Relaxed structures: BeZn3S4

One point defect at a time was put into BeZn3S4: S vacancy; Cu interstitial. The perfect cell has 32 atoms. Its lattice was held, and the atoms relaxed.

BeZn3S4 (P-43m), relaxed in r2SCAN+D3(BJ):
{"group": "P-43m", "cell": {"a": 5.233}, "sites": [["Be", "1a", 0, 0, 0], ["S", "4e", 0.2354, 0.2354, 0.7646], ["Zn", "3c", 0, 0.5, 0.5]]}

A neutral S vacancy in BeZn3S4 (P-43m), 32-atom cell, relaxed in r2SCAN:
{"group": "R3m", "cell": {"a": 14.876, "c": 9.109}, "sites": [["Be", "3a", 0, 0, 0.944], ["Be", "9b", 0.0022, 0.5011, 0.998], ["S", "9b", 0.0792, 0.1584, 0.9224], ["S", "9b", 0.1674, 0.3349, 0.5703], ["S", "9b", 0.176, 0.088, 0.5883], ["S", "18c", 0.0075, 0.2455, 0.2595], ["Zn", "9b", 0.0838, 0.1677, 0.6646], ["Zn", "9b", 0.1274, 0.0637, 0.3346], ["Zn", "18c", 0.0017, 0.2542, 0.0049]]}

A neutral S vacancy in BeZn3S4 (P-43m), 32-atom cell, relaxed in PBEsol:
{"group": "R3m", "cell": {"a": 14.783, "c": 9.053}, "sites": [["Be", "3a", 0, 0, 0.9465], ["Be", "9b", 0.0021, 0.5011, 0.998], ["S", "9b", 0.0794, 0.1588, 0.9225], ["S", "9b", 0.1675, 0.3349, 0.5699], ["S", "9b", 0.1762, 0.0881, 0.5876], ["S", "18c", 0.0075, 0.2451, 0.2598], ["Zn", "9b", 0.0837, 0.1675, 0.6647], ["Zn", "9b", 0.1269, 0.0635, 0.334], ["Zn", "18c", 0.0018, 0.2545, 0.0049]]}

A neutral S vacancy in BeZn3S4 (P-43m), 32-atom cell, relaxed in r2SCAN+D3(BJ):
{"group": "R3m", "cell": {"a": 14.802, "c": 9.064}, "sites": [["Be", "3a", 0, 0, 0.9455], ["Be", "9b", 0.0022, 0.5011, 0.9979], ["S", "9b", 0.0792, 0.1584, 0.9229], ["S", "9b", 0.1675, 0.335, 0.5701], ["S", "9b", 0.1762, 0.0881, 0.5877], ["S", "18c", 0.0073, 0.2451, 0.2597], ["Zn", "9b", 0.0838, 0.1676, 0.6648], ["Zn", "9b", 0.1265, 0.0633, 0.3336], ["Zn", "18c", 0.0018, 0.2545, 0.0049]]}

A neutral Cu interstitial in BeZn3S4 (P-43m), 32-atom cell, relaxed in r2SCAN:
{"group": "I-42m", "cell": {"a": 10.519, "c": 10.519}, "sites": [["Be", "4d", 0, 0.5, 0.25], ["Be", "4e", 0, 0, 0.2537], ["Cu", "2a", 0, 0, 0], ["S", "8i", 0.1163, 0.1163, 0.6312], ["S", "8i", 0.123, 0.123, 0.1384], ["S", "16j", 0.1167, 0.3829, 0.3683], ["Zn", "8f", 0, 0.2542, 0], ["Zn", "8g", 0, 0.25, 0.5], ["Zn", "8i", 0.243, 0.243, 0.7561]]}

A neutral Cu interstitial in BeZn3S4 (P-43m), 32-atom cell, relaxed in PBEsol:
{"group": "I-42m", "cell": {"a": 10.453, "c": 10.453}, "sites": [["Be", "4d", 0, 0.5, 0.25], ["Be", "4e", 0, 0, 0.252], ["Cu", "2a", 0, 0, 0], ["S", "8i", 0.1159, 0.1159, 0.6314], ["S", "8i", 0.1234, 0.1234, 0.1389], ["S", "16j", 0.1165, 0.383, 0.3683], ["Zn", "8f", 0, 0.2536, 0], ["Zn", "8g", 0, 0.2498, 0.5], ["Zn", "8i", 0.2423, 0.2423, 0.7566]]}

A neutral Cu interstitial in BeZn3S4 (P-43m), 32-atom cell, relaxed in r2SCAN+D3(BJ):
{"group": "I-42m", "cell": {"a": 10.467, "c": 10.467}, "sites": [["Be", "4d", 0, 0.5, 0.25], ["Be", "4e", 0, 0, 0.2534], ["Cu", "2a", 0, 0, 0], ["S", "8i", 0.1162, 0.1162, 0.6313], ["S", "8i", 0.1233, 0.1233, 0.1387], ["S", "16j", 0.1166, 0.3829, 0.3683], ["Zn", "8f", 0, 0.2541, 0], ["Zn", "8g", 0, 0.2499, 0.5], ["Zn", "8i", 0.2427, 0.2427, 0.7564]]}
